Relaxed structures: Zr3Ni4Si4

One point defect at a time was put into Zr3Ni4Si4: Zr vacancy (12-fold site); Si interstitial. The perfect cell has 33 atoms. Its lattice was held, and the atoms relaxed.

A neutral Zr vacancy (12-fold site) in Zr3Ni4Si4 (Immm), 33-atom cell, relaxed in r2SCAN:
32
Lattice="1.928 3.1833 -6.3418 -1.928 -3.1833 -6.3418 -7.7121 6.3666 0" pbc="T T T"
Zr -3.891 3.151 -11.088
Ni -1.895 1.266 -10.428
Ni -5.782 5.101 -10.448
Si -7.626 6.382 -9.849
Si -5.806 3.169 -9.087
Si -1.928 3.183 -9.068
Ni -3.861 1.909 -8.586
Ni -0.004 1.951 -8.585
Ni -7.723 4.449 -8.597
Ni -3.852 4.416 -8.585
Zr -1.932 0.018 -7.947
Si 0.07 1.236 -6.385
Si -3.926 5.131 -6.385
Si -7.653 5.166 -6.387
Si -3.915 7.567 -6.387
Si -3.841 -1.239 -6.326
Si -3.871 1.239 -6.326
Zr -9.603 3.205 -6.326
Zr -5.821 3.162 -6.326
Zr -1.928 3.183 -6.342
Zr -5.784 6.367 -4.765
Zr -1.893 0.032 -4.746
Ni -3.889 1.917 -4.086
Ni 0.033 1.948 -4.093
Ni -7.715 4.449 -4.106
Ni -3.889 4.419 -4.093
Si -1.928 3.183 -3.635
Si -5.87 3.168 -3.507
Si -7.69 6.381 -2.745
Ni -5.773 5.1 -2.255
Ni -1.923 1.275 -2.244
Zr -3.852 3.165 -1.605

A neutral Zr vacancy (12-fold site) in Zr3Ni4Si4 (Immm), 33-atom cell, relaxed in PBEsol:
32
Lattice="1.9181 3.1676 -6.3116 -1.9181 -3.1676 -6.3116 -7.6725 6.3352 0" pbc="T T T"
Zr -3.875 3.132 -11.044
Ni -1.884 1.259 -10.38
Ni -5.752 5.074 -10.407
Si -7.587 6.35 -9.799
Si -5.775 3.152 -9.042
Si -1.918 3.168 -9.031
Ni -7.68 4.426 -8.551
Ni -3.841 1.899 -8.541
Ni -0.001 1.943 -8.543
Ni -3.836 4.392 -8.543
Zr -1.922 0.02 -7.901
Si 0.076 1.239 -6.355
Si -7.606 5.141 -6.359
Si -3.913 5.096 -6.355
Si -3.903 7.529 -6.359
Si -3.821 -1.237 -6.295
Si -3.851 1.237 -6.295
Zr -5.795 3.136 -6.291
Zr -9.55 3.199 -6.291
Zr -1.918 3.168 -6.314
Zr -1.88 0.035 -4.733
Zr -5.754 6.335 -4.74
Ni -3.87 1.909 -4.069
Ni 0.035 1.94 -4.077
Ni -7.675 4.429 -4.095
Ni -3.871 4.395 -4.077
Si -1.918 3.168 -3.616
Si -5.84 3.153 -3.487
Si -7.652 6.351 -2.73
Ni -1.913 1.268 -2.23
Ni -5.747 5.077 -2.239
Zr -3.833 3.148 -1.589

A neutral Si interstitial in Zr3Ni4Si4 (Immm), 33-atom cell, relaxed in r2SCAN:
34
Lattice="1.928 3.1833 -6.3418 -1.928 -3.1833 -6.3418 -7.7121 6.3666 0" pbc="T T T"
Zr -3.99 3.209 -11.015
Ni -5.824 5.561 -10.93
Ni -1.988 1.286 -10.384
Si -0.057 0.034 -9.922
Si -5.893 4.323 -9.204
Si -1.958 3.184 -9.012
Ni -0.072 1.962 -8.503
Ni -3.806 4.458 -8.5
Ni -3.756 1.945 -8.39
Ni -7.926 4.496 -8.39
Zr -1.985 0.037 -7.865
Zr -5.877 6.537 -7.88
Zr -5.841 3.22 -6.552
Si -3.924 5.202 -6.407
Si -3.901 7.605 -6.407
Zr -1.919 3.215 -6.305
Zr 1.805 3.226 -6.305
Si -3.907 -1.183 -6.247
Si -3.919 1.254 -6.222
Si -0.062 1.258 -6.247
Si -7.762 5.187 -6.222
Zr -1.985 0.037 -4.654
Zr -5.764 6.415 -4.673
Ni -3.93 4.063 -4.588
Ni -3.906 1.813 -4.015
Ni -0.054 1.972 -4.042
Ni -7.775 4.628 -4.015
Si -5.841 3.22 -3.653
Si -1.984 3.224 -3.58
Si -3.86 5.301 -2.863
Si -0.084 0.074 -2.67
Ni -1.969 1.295 -2.161
Ni -5.948 5.166 -2.158
Zr -3.877 3.088 -1.538

A neutral Si interstitial in Zr3Ni4Si4 (Immm), 33-atom cell, relaxed in PBEsol:
34
Lattice="1.9181 3.1676 -6.3116 -1.9181 -3.1676 -6.3116 -7.6725 6.3352 0" pbc="T T T"
Zr -3.976 3.193 -10.967
Ni -5.796 5.546 -10.89
Ni -1.977 1.277 -10.336
Si -0.057 0.032 -9.87
Si -5.857 4.308 -9.166
Si -1.942 3.158 -8.969
Ni -0.067 1.952 -8.457
Ni -3.776 4.435 -8.465
Ni -3.738 1.939 -8.348
Ni -7.883 4.471 -8.348
Zr -1.975 0.037 -7.817
Zr -5.85 6.502 -7.836
Zr -5.811 3.205 -6.529
Si -3.905 5.177 -6.383
Si -3.88 7.567 -6.383
Zr -1.905 3.199 -6.275
Zr 1.792 3.21 -6.275
Si -3.888 -1.178 -6.215
Si -3.901 1.258 -6.187
Si -0.061 1.252 -6.215
Si -7.72 5.151 -6.187
Zr -5.728 6.384 -4.656
Zr -1.975 0.037 -4.637
Ni -3.907 4.031 -4.579
Ni -3.883 1.799 -3.984
Ni -0.054 1.965 -4.024
Ni -7.738 4.611 -3.984
Si -5.811 3.205 -3.635
Si -1.974 3.209 -3.558
Si -3.847 5.269 -2.854
Si -0.088 0.084 -2.657
Ni -5.928 5.141 -2.154
Ni -1.964 1.29 -2.146
Zr -3.854 3.075 -1.524
